Relaxed structures: CaPtP

The amount of Ag in CaPtP was varied, by putting it in place of one Pt atom in cells of 24 and 12 atoms. In each cell the atoms and the lattice relaxed.

CaPtP (P-6m2), relaxed in r2SCAN (our DFT code):
{"group": "P-6m2", "cell": {"a": 4.035, "c": 4.244}, "sites": [["Ca", "1a", 0, 0, 0], ["P", "1f", "2/3", "1/3", 0.5], ["Pt", "1d", "1/3", "2/3", 0.5]]}

CaPtP (P-6m2), relaxed in PBEsol (our DFT code):
{"group": "P-6m2", "cell": {"a": 4.019, "c": 4.188}, "sites": [["Ca", "1a", 0, 0, 0], ["P", "1f", "2/3", "1/3", 0.5], ["Pt", "1d", "1/3", "2/3", 0.5]]}

CaPtP (P-6m2), relaxed in LDA (VASP):
{"group": "P-6m2", "cell": {"a": 4.006, "c": 4.115}, "sites": [["Ca", "1a", 0, 0, 0], ["P", "1f", "2/3", "1/3", 0.5], ["Pt", "1d", "1/3", "2/3", 0.5]]}

CaPtP (P-6m2), relaxed in vdW-DF3-opt2 (Quantum ESPRESSO):
{"group": "P-6m2", "cell": {"a": 4.061, "c": 4.146}, "sites": [["Ca", "1a", 0, 0, 0], ["P", "1f", "2/3", "1/3", 0.5], ["Pt", "1d", "1/3", "2/3", 0.5]]}

CaPtP (P-6m2), relaxed in r2SCAN+SOC (our DFT code):
{"group": "P-6m2", "cell": {"a": 4.03, "c": 4.242}, "sites": [["Ca", "1a", 0, 0, 0], ["P", "1f", "2/3", "1/3", 0.5], ["Pt", "1d", "1/3", "2/3", 0.5]]}

CaPtP (P-6m2), relaxed in HSE06 (our DFT code):
{"group": "P-6m2", "cell": {"a": 4.027, "c": 4.274}, "sites": [["Ca", "1a", 0, 0, 0], ["P", "1f", "2/3", "1/3", 0.5], ["Pt", "1d", "1/3", "2/3", 0.5]]}

CaPtP (P-6m2), relaxed in rev-vdW-DF2 (CP2K):
{"group": "P-6m2", "cell": {"a": 4.078, "c": 4.178}, "sites": [["Ca", "1a", 0, 0, 0], ["P", "1f", "2/3", "1/3", 0.5], ["Pt", "1d", "1/3", "2/3", 0.5]]}

Ag substituting for Pt in CaPtP (P-6m2), 12.5% Ag, relaxed in r2SCAN (our DFT code):
{"group": "P-6m2", "cell": {"a": 8.138, "c": 8.401}, "sites": [["Ag", "1a", 0, 0, 0], ["Ca", "2h", "1/3", "2/3", 0.2512], ["Ca", "6n", 0.3372, 0.1686, 0.2518], ["P", "1e", "2/3", "1/3", 0], ["P", "1f", "2/3", "1/3", 0.5], ["P", "3j", 0.174, 0.3479, 0], ["P", "3k", 0.1667, 0.3334, 0.5], ["Pt", "1b", 0, 0, 0.5], ["Pt", "3j", 0.5024, 0.0047, 0], ["Pt", "3k", 0.5001, 0.0003, 0.5]]}

Ag substituting for Pt in CaPtP (P-6m2), 12.5% Ag, relaxed in PBEsol (our DFT code):
{"group": "P-6m2", "cell": {"a": 8.098, "c": 8.299}, "sites": [["Ag", "1a", 0, 0, 0], ["Ca", "2h", "1/3", "2/3", 0.2517], ["Ca", "6n", 0.3367, 0.1684, 0.2524], ["P", "1e", "2/3", "1/3", 0], ["P", "1f", "2/3", "1/3", 0.5], ["P", "3j", 0.1734, 0.3468, 0], ["P", "3k", 0.1667, 0.3334, 0.5], ["Pt", "1b", 0, 0, 0.5], ["Pt", "3j", 0.5023, 0.0046, 0], ["Pt", "3k", 0.5001, 0.0002, 0.5]]}

Ag substituting for Pt in CaPtP (P-6m2), 12.5% Ag, relaxed in vdW-DF3-opt2 (Quantum ESPRESSO):
{"group": "P-6m2", "cell": {"a": 8.179, "c": 8.229}, "sites": [["Ag", "1a", 0, 0, 0], ["Ca", "2h", "1/3", "2/3", 0.2527], ["Ca", "6n", 0.3365, 0.1683, 0.2529], ["P", "1e", "2/3", "1/3", 0], ["P", "1f", "2/3", "1/3", 0.5], ["P", "3j", 0.1735, 0.347, 0], ["P", "3k", 0.1667, 0.3334, 0.5], ["Pt", "1b", 0, 0, 0.5], ["Pt", "3j", 0.5025, 0.005, 0], ["Pt", "3k", 0.5001, 0.0003, 0.5]]}

Ag substituting for Pt in CaPtP (P-6m2), 12.5% Ag, relaxed in r2SCAN+SOC (our DFT code):
{"group": "P-6m2", "cell": {"a": 8.13, "c": 8.385}, "sites": [["Ag", "1a", 0, 0, 0], ["Ca", "2h", "1/3", "2/3", 0.2521], ["Ca", "6n", 0.3369, 0.1684, 0.2527], ["P", "1e", "2/3", "1/3", 0], ["P", "1f", "2/3", "1/3", 0.5], ["P", "3j", 0.1739, 0.3478, 0], ["P", "3k", 0.1667, 0.3335, 0.5], ["Pt", "1b", 0, 0, 0.5], ["Pt", "3j", 0.5024, 0.0047, 0], ["Pt", "3k", 0.5002, 0.0004, 0.5]]}

Ag substituting for Pt in CaPtP (P-6m2), 12.5% Ag, relaxed in HSE06 (our DFT code):
{"group": "P-6m2", "cell": {"a": 8.125, "c": 8.458}, "sites": [["Ag", "1a", 0, 0, 0], ["Ca", "2h", "1/3", "2/3", 0.2509], ["Ca", "6n", 0.3374, 0.1687, 0.2517], ["P", "1e", "2/3", "1/3", 0], ["P", "1f", "2/3", "1/3", 0.5], ["P", "3j", 0.1747, 0.3494, 0], ["P", "3k", 0.1668, 0.3336, 0.5], ["Pt", "1b", 0, 0, 0.5], ["Pt", "3j", 0.5024, 0.0048, 0], ["Pt", "3k", 0.5002, 0.0004, 0.5]]}

Ag substituting for Pt in CaPtP (P-6m2), 12.5% Ag, relaxed in rev-vdW-DF2 (CP2K):
{"group": "P-6m2", "cell": {"a": 8.217, "c": 8.291}, "sites": [["Ag", "1a", 0, 0, 0], ["Ca", "2h", "1/3", "2/3", 0.2527], ["Ca", "6n", 0.3371, 0.1686, 0.2533], ["P", "1e", "2/3", "1/3", 0], ["P", "1f", "2/3", "1/3", 0.5], ["P", "3j", 0.1738, 0.3476, 0], ["P", "3k", 0.1666, 0.3333, 0.5], ["Pt", "1b", 0, 0, 0.5], ["Pt", "3j", 0.5026, 0.0052, 0], ["Pt", "3k", 0.5, 0.0001, 0.5]]}

Ag substituting for Pt in CaPtP (P-6m2), 25% Ag, relaxed in r2SCAN (our DFT code):
12
Lattice="-4.0949 0 -4.1843 4.0949 0 -4.1843 4.0949 -7.0891 0" pbc="T T T"
P 1.96 -5.955 -6.276
Ag 4.095 -4.735 -6.276
P 0 -2.362 -6.276
Pt 2.022 -1.197 -6.276
Ca -2.047 -3.509 -4.184
Ca 2.047 -3.509 -4.184
Ca 0 -0.03 -4.177
Ca 4.095 -0.03 -4.192
P 2.135 -5.955 -2.092
Pt 4.095 -4.695 -2.092
P 0 -2.27 -2.092
Pt 2.073 -1.197 -2.092

Ag substituting for Pt in CaPtP (P-6m2), 25% Ag, relaxed in PBEsol (our DFT code):
12
Lattice="-4.0717 0 -4.1348 4.0717 0 -4.1348 4.0717 -7.0511 0" pbc="T T T"
P 1.958 -5.919 -6.202
Ag 4.072 -4.708 -6.202
P 0 -2.35 -6.202
Pt 2.012 -1.189 -6.202
Ca -2.036 -3.495 -4.135
Ca 2.036 -3.495 -4.135
Ca 0 -0.026 -4.128
Ca 4.072 -0.026 -4.142
P 2.114 -5.919 -2.067
Pt 4.072 -4.672 -2.067
P 0 -2.267 -2.067
Pt 2.06 -1.189 -2.067

Ag substituting for Pt in CaPtP (P-6m2), 25% Ag, relaxed in LDA (VASP):
12
Lattice="-4.0504 0 -4.0743 4.0504 0 -4.0743 4.0504 -7.012 0" pbc="T T T"
P 1.957 -5.881 -6.111
Ag 4.05 -4.682 -6.111
P 0 -2.337 -6.111
Pt 2.003 -1.181 -6.111
Ca -2.025 -3.478 -4.074
Ca 2.025 -3.478 -4.074
Ca 0 -0.025 -4.068
Ca 4.05 -0.025 -4.081
P 2.094 -5.881 -2.037
Pt 4.05 -4.648 -2.037
P 0 -2.264 -2.037
Pt 2.048 -1.181 -2.037

Ag substituting for Pt in CaPtP (P-6m2), 25% Ag, relaxed in vdW-DF3-opt2 (Quantum ESPRESSO):
12
Lattice="-4.1117 0 -4.1077 4.1117 0 -4.1077 4.1117 -7.1181 0" pbc="T T T"
P 1.976 -5.975 -6.162
Ag 4.112 -4.753 -6.162
P 0 -2.373 -6.162
Pt 2.031 -1.201 -6.162
Ca -2.056 -3.527 -4.108
Ca 2.056 -3.527 -4.108
Ca 0 -0.028 -4.103
Ca 4.112 -0.028 -4.113
P 2.136 -5.975 -2.054
Pt 4.112 -4.715 -2.054
P 0 -2.287 -2.054
Pt 2.081 -1.201 -2.054

Ag substituting for Pt in CaPtP (P-6m2), 25% Ag, relaxed in r2SCAN+SOC (our DFT code):
12
Lattice="-4.0885 0 -4.1894 4.0885 0 -4.1894 4.0885 -7.0803 0" pbc="T T T"
P 1.952 -5.952 -6.284
Ag 4.088 -4.729 -6.284
P 0 -2.36 -6.284
Pt 2.019 -1.195 -6.284
Ca -2.044 -3.504 -4.189
Ca 2.044 -3.504 -4.189
Ca 0 -0.03 -4.184
Ca 4.088 -0.03 -4.195
P 2.137 -5.952 -2.095
Pt 4.088 -4.689 -2.095
P 0 -2.262 -2.095
Pt 2.069 -1.195 -2.095

Ag substituting for Pt in CaPtP (P-6m2), 25% Ag, relaxed in HSE06 (our DFT code):
12
Lattice="-4.0901 0 -4.2181 4.0901 0 -4.2181 4.0901 -7.0804 0" pbc="T T T"
P 1.948 -5.953 -6.327
Ag 4.09 -4.732 -6.327
P 0 -2.358 -6.327
Pt 2.021 -1.194 -6.327
Ca -2.045 -3.501 -4.218
Ca 2.045 -3.501 -4.218
Ca 0 -0.034 -4.207
Ca 4.09 -0.034 -4.229
P 2.142 -5.953 -2.109
Pt 4.09 -4.69 -2.109
P 0 -2.259 -2.109
Pt 2.069 -1.194 -2.109

Ag substituting for Pt in CaPtP (P-6m2), 25% Ag, relaxed in rev-vdW-DF2 (CP2K):
12
Lattice="-4.1301 0 -4.1436 4.1301 0 -4.1436 4.1301 -7.1522 0" pbc="T T T"
P 1.979 -6.008 -6.215
Ag 4.13 -4.778 -6.215
P 0 -2.384 -6.215
Pt 2.038 -1.207 -6.215
Ca 4.13 -0.031 -4.151
Ca -2.065 -3.538 -4.144
Ca 2.065 -3.538 -4.144
Ca 0 -0.031 -4.136
P 2.151 -6.008 -2.072
Pt 4.13 -4.736 -2.072
P 0 -2.295 -2.072
Pt 2.092 -1.207 -2.072
